Relaxed structures: RbPtO6I

Films of RbPtO6I with (11-20) faces were cut to different thicknesses. Each has the bulk's composition, and bare surfaces. Indices refer to the conventional cell of the ordered crystal (P312). The in-plane lattice was held at the bulk's, and all atoms relaxed.

RbPtO6I (P312), relaxed in r2SCAN+D3(BJ):
{"group": "P312", "cell": {"a": 5.178, "c": 6.337}, "sites": [["I", "1f", "2/3", "1/3", 0.5], ["O", "6l", 0.3758, 0.0146, 0.6686], ["Pt", "1d", "1/3", "2/3", 0.5], ["Rb", "1a", 0, 0, 0]]}

The (11-20) surface of RbPtO6I (P312), 5.2 Å film, relaxed in HSE06:
18
Lattice="6.4453 0 0 0 8.9469 0 0 0 17.5953" pbc="T T F"
O 5.188 6.44 6.479
O 4.076 2.634 6.764
I 3.824 7.454 6.981
O 4.809 0.115 7.182
O 2.311 0.211 7.67
Rb 6.31 4.21 7.763
Pt 3.573 1.462 7.988
O 2.132 6.034 7.962
O 2.316 2.754 8.761
O 4.129 7.228 8.834
O 4.314 1.561 9.634
Pt 2.873 5.935 9.608
Rb 0.135 8.683 9.832
O 4.134 4.684 9.925
O 1.636 4.589 10.414
I 2.621 2.981 10.615
O 2.369 7.107 10.831
O 1.257 1.966 11.117

The (11-20) surface of RbPtO6I (P312), 5.2 Å film, relaxed in PBEsol:
18
Lattice="6.3596 0 0 0 9.0033 0 0 0 17.5953" pbc="T T F"
O 5.236 6.491 6.503
O 4.103 2.648 6.8
I 3.825 7.504 6.97
O 4.843 0.129 7.256
O 2.315 0.175 7.652
Rb 6.214 4.256 7.828
O 2.132 6.091 7.89
Pt 3.552 1.463 8.017
O 2.246 2.753 8.722
O 4.114 7.255 8.873
Pt 2.808 5.965 9.579
O 4.227 1.589 9.706
Rb 0.146 8.758 9.767
O 4.044 4.677 9.944
O 1.517 4.631 10.339
I 2.534 3.003 10.625
O 2.256 7.149 10.795
O 1.123 1.99 11.092

The (11-20) surface of RbPtO6I (P312), 5.2 Å film, relaxed in r2SCAN:
18
Lattice="6.4085 0 0 0 8.9869 0 0 0 17.5953" pbc="T T F"
O 5.267 6.496 6.487
O 4.071 2.66 6.791
I 3.859 7.489 6.955
O 4.843 0.13 7.213
O 2.319 0.177 7.667
Rb 6.247 4.23 7.852
O 2.121 6.068 7.92
Pt 3.562 1.463 8.01
O 2.261 2.742 8.76
O 4.147 7.235 8.835
Pt 2.847 5.956 9.585
O 4.287 1.575 9.675
Rb 0.161 8.723 9.743
O 4.089 4.671 9.928
O 1.566 4.623 10.382
I 2.55 2.995 10.64
O 2.337 7.153 10.804
O 1.141 2.003 11.109

The (11-20) surface of RbPtO6I (P312), 5.2 Å film, relaxed in r2SCAN+D3(BJ):
18
Lattice="6.3369 0 0 0 8.9684 0 0 0 17.5953" pbc="T T F"
O 5.237 6.5 6.444
O 3.984 2.663 6.797
I 3.827 7.477 6.939
O 4.798 0.143 7.207
O 2.279 0.155 7.686
Rb 6.177 4.22 7.821
O 2.091 6.06 7.918
Pt 3.507 1.457 8.019
O 2.196 2.714 8.783
O 4.141 7.199 8.812
Pt 2.83 5.941 9.576
O 4.245 1.576 9.677
Rb 0.16 8.705 9.774
O 4.058 4.639 9.909
O 1.539 4.627 10.388
I 2.51 2.993 10.656
O 2.353 7.148 10.798
O 1.1 2.016 11.151

The (11-20) surface of RbPtO6I (P312), 7.8 Å film, relaxed in HSE06:
27
Lattice="6.4453 0 0 0 8.9469 0 0 0 20.1945" pbc="T T F"
O 2.948 2.35 6.216
O 4.669 6.229 6.691
O 4.185 0.047 6.915
I 3.308 7.23 7.24
Rb 0.099 4.415 7.284
Pt 3.067 1.421 7.699
O 1.829 0.162 7.939
O 2.18 6.111 8.415
O 2.015 2.85 8.717
O 4.071 7.519 9.012
O 4.263 1.853 9.07
O 4.222 4.517 9.29
I 3.223 3.199 10.097
Pt 3.223 6.114 10.097
Rb 0 8.638 10.097
O 2.224 4.517 10.904
O 2.182 1.853 11.125
O 2.374 7.519 11.183
O 4.431 2.85 11.477
O 4.265 6.111 11.78
O 4.616 0.162 12.255
Pt 3.379 1.421 12.495
Rb 6.347 4.415 12.911
I 3.138 7.23 12.954
O 2.26 0.047 13.28
O 1.776 6.229 13.504
O 3.497 2.35 13.978

The (11-20) surface of RbPtO6I (P312), 7.8 Å film, relaxed in PBEsol:
27
Lattice="6.3596 0 0 0 9.0033 0 0 0 20.1945" pbc="T T F"
O 2.657 2.33 6.115
O 4.613 6.315 6.635
O 4.321 0.083 6.94
I 3.265 7.339 7.262
Rb 0.064 4.49 7.419
Pt 3.163 1.473 7.566
O 2.256 0.069 8.377
O 2.153 6.148 8.399
O 2.031 2.873 8.606
O 4.302 1.864 9.104
O 4.174 7.426 9.071
O 4.216 4.532 9.338
I 3.18 3.139 10.097
Pt 3.18 6.101 10.097
Rb 0 8.914 10.097
O 2.144 4.532 10.856
O 2.057 1.864 11.09
O 2.185 7.426 11.123
O 4.328 2.873 11.589
O 4.103 0.069 11.817
O 4.207 6.148 11.795
Pt 3.197 1.473 12.629
Rb 6.296 4.49 12.775
I 3.095 7.339 12.933
O 2.038 0.083 13.254
O 1.747 6.315 13.56
O 3.702 2.33 14.08

The (11-20) surface of RbPtO6I (P312), 7.8 Å film, relaxed in r2SCAN:
27
Lattice="6.4085 0 0 0 8.9869 0 0 0 20.1945" pbc="T T F"
O 2.859 2.386 6.205
O 4.634 6.264 6.682
O 4.139 0.053 6.867
I 3.245 7.261 7.21
Rb 0.069 4.399 7.288
Pt 3.025 1.426 7.684
O 1.801 0.134 7.945
O 2.116 6.149 8.429
O 1.961 2.851 8.728
O 4.255 1.863 9.033
O 4.036 7.577 9.001
O 4.197 4.55 9.263
I 3.204 3.223 10.097
Pt 3.204 6.162 10.097
Rb 0 8.635 10.097
O 2.211 4.55 10.931
O 2.154 1.863 11.161
O 2.372 7.577 11.194
O 4.448 2.851 11.467
O 4.293 6.149 11.766
O 4.607 0.134 12.25
Pt 3.383 1.426 12.511
Rb 6.34 4.399 12.906
I 3.164 7.261 12.984
O 2.269 0.053 13.328
O 1.775 6.264 13.513
O 3.55 2.386 13.99

The (11-20) surface of RbPtO6I (P312), 7.8 Å film, relaxed in r2SCAN+D3(BJ):
27
Lattice="6.3369 0 0 0 8.9684 0 0 0 20.1945" pbc="T T F"
O 2.866 2.397 6.209
O 4.587 6.242 6.685
O 4.11 0.048 6.865
I 3.202 7.245 7.209
Rb 0.06 4.36 7.275
Pt 3.002 1.425 7.682
O 1.763 0.143 7.924
O 2.075 6.138 8.432
O 1.933 2.847 8.723
O 4.223 1.853 9.043
O 3.993 7.569 8.998
O 4.162 4.541 9.264
I 3.168 3.217 10.097
Pt 3.168 6.153 10.097
Rb 0 8.634 10.097
O 2.174 4.541 10.93
O 2.114 1.853 11.152
O 2.344 7.569 11.196
O 4.404 2.847 11.471
O 4.262 6.138 11.762
O 4.574 0.143 12.271
Pt 3.335 1.425 12.512
Rb 6.277 4.36 12.92
I 3.135 7.245 12.985
O 2.227 0.048 13.329
O 1.749 6.242 13.51
O 3.471 2.397 13.986

The (11-20) surface of RbPtO6I (P312), 10.4 Å film, relaxed in HSE06:
36
Lattice="6.4453 0 0 0 8.9469 0 0 0 22.7936" pbc="T T F"
O 3.312 2.346 6.269
O 4.811 6.218 6.709
O 4.404 0.007 7.018
I 3.44 7.224 7.214
Rb 0.1 4.304 7.375
Pt 3.269 1.414 7.754
O 1.993 0.175 7.865
O 2.251 6.015 8.294
O 2.151 2.827 8.675
O 4.074 7.454 9.03
O 4.381 1.86 9.194
O 4.235 4.484 9.424
Rb 6.427 8.848 9.851
Pt 3.151 6.048 10.032
I 3.196 3.12 10.21
O 2.132 4.5 10.844
O 2.24 1.762 11.054
O 2.121 7.443 11.068
O 4.324 2.969 11.726
O 4.205 6.236 11.739
O 4.314 0.026 11.95
I 3.25 7.593 12.583
Pt 3.294 1.575 12.762
Rb 0.019 4.374 12.942
O 2.211 0.01 13.369
O 2.064 6.333 13.599
O 2.372 2.981 13.764
O 4.294 7.3 14.119
O 4.195 1.542 14.499
O 4.452 4.648 14.928
Pt 3.177 5.888 15.04
Rb 6.346 8.778 15.419
I 3.005 2.751 15.579
O 2.041 4.481 15.776
O 1.634 1.745 16.084
O 3.134 6.819 16.525

The (11-20) surface of RbPtO6I (P312), 10.4 Å film, relaxed in PBEsol:
36
Lattice="6.3596 0 0 0 9.0033 0 0 0 22.7936" pbc="T T F"
O 3.137 2.359 6.235
O 4.782 6.282 6.655
O 4.357 0.026 6.967
I 3.369 7.275 7.164
Rb 0.069 4.345 7.408
Pt 3.199 1.407 7.729
O 1.975 0.088 7.88
O 2.166 6.059 8.282
O 2.042 2.791 8.669
O 4.038 7.5 9.021
O 4.357 1.881 9.121
O 4.167 4.54 9.376
Rb 6.331 8.913 9.832
Pt 3.093 6.099 10.012
I 3.127 3.145 10.208
O 2.046 4.564 10.833
O 2.072 7.5 11.025
O 2.183 1.754 11.099
O 4.177 6.256 11.695
O 4.288 2.998 11.768
O 4.313 0.062 11.961
I 3.232 7.647 12.586
Pt 3.267 1.598 12.781
Rb 0.029 4.412 12.961
O 2.193 0.038 13.418
O 2.002 6.383 13.673
O 2.321 2.998 13.773
O 4.318 7.292 14.125
O 4.193 1.557 14.511
O 4.385 4.589 14.913
Pt 3.16 5.909 15.064
Rb 6.29 8.846 15.385
I 2.991 2.774 15.63
O 2.003 4.528 15.827
O 1.578 1.78 16.139
O 3.223 6.861 16.559

The (11-20) surface of RbPtO6I (P312), 10.4 Å film, relaxed in r2SCAN:
36
Lattice="6.4085 0 0 0 8.9869 0 0 0 22.7936" pbc="T T F"
O 3.28 2.381 6.254
O 4.798 6.25 6.701
O 4.395 0.01 6.986
I 3.4 7.256 7.177
Rb 0.053 4.276 7.396
Pt 3.251 1.416 7.737
O 1.975 0.151 7.843
O 2.19 6.05 8.279
O 2.104 2.823 8.671
O 4.04 7.502 9.02
O 4.378 1.869 9.174
O 4.2 4.515 9.394
Rb 6.387 8.88 9.828
Pt 3.113 6.087 10.019
I 3.162 3.14 10.209
O 2.085 4.528 10.846
O 2.216 1.762 11.071
O 2.09 7.493 11.059
O 4.318 2.999 11.734
O 4.193 6.256 11.723
O 4.323 0.034 11.947
I 3.247 7.634 12.585
Pt 3.295 1.594 12.774
Rb 0.021 4.387 12.966
O 2.208 0.022 13.399
O 2.031 6.363 13.62
O 2.369 3.009 13.774
O 4.304 7.317 14.123
O 4.218 1.557 14.514
O 4.433 4.644 14.951
Pt 3.158 5.909 15.056
Rb 6.356 8.769 15.397
I 3.009 2.762 15.617
O 2.013 4.503 15.807
O 1.611 1.756 16.093
O 3.129 6.874 16.54

The (11-20) surface of RbPtO6I (P312), 10.4 Å film, relaxed in r2SCAN+D3(BJ):
36
Lattice="6.3369 0 0 0 8.9684 0 0 0 22.7936" pbc="T T F"
O 3.253 2.392 6.264
O 4.749 6.233 6.704
O 4.353 0.01 6.982
I 3.352 7.24 7.176
Rb 0.032 4.233 7.387
Pt 3.214 1.415 7.739
O 1.933 0.154 7.833
O 2.144 6.038 8.282
O 2.064 2.815 8.678
O 3.991 7.494 9.018
O 4.338 1.865 9.178
O 4.159 4.507 9.392
Rb 6.318 8.868 9.84
Pt 3.073 6.077 10.018
I 3.123 3.134 10.212
O 2.049 4.52 10.85
O 2.179 1.758 11.076
O 2.053 7.479 11.063
O 4.284 2.995 11.731
O 4.158 6.242 11.717
O 4.288 0.036 11.943
I 3.213 7.618 12.582
Pt 3.264 1.592 12.775
Rb 0.019 4.384 12.953
O 2.178 0.023 13.401
O 1.998 6.349 13.615
O 2.346 3.01 13.776
O 4.273 7.299 14.116
O 4.193 1.554 14.511
O 4.404 4.639 14.961
Pt 3.123 5.899 15.054
Rb 6.305 8.718 15.407
I 2.985 2.756 15.618
O 1.984 4.494 15.811
O 1.588 1.749 16.089
O 3.084 6.876 16.53
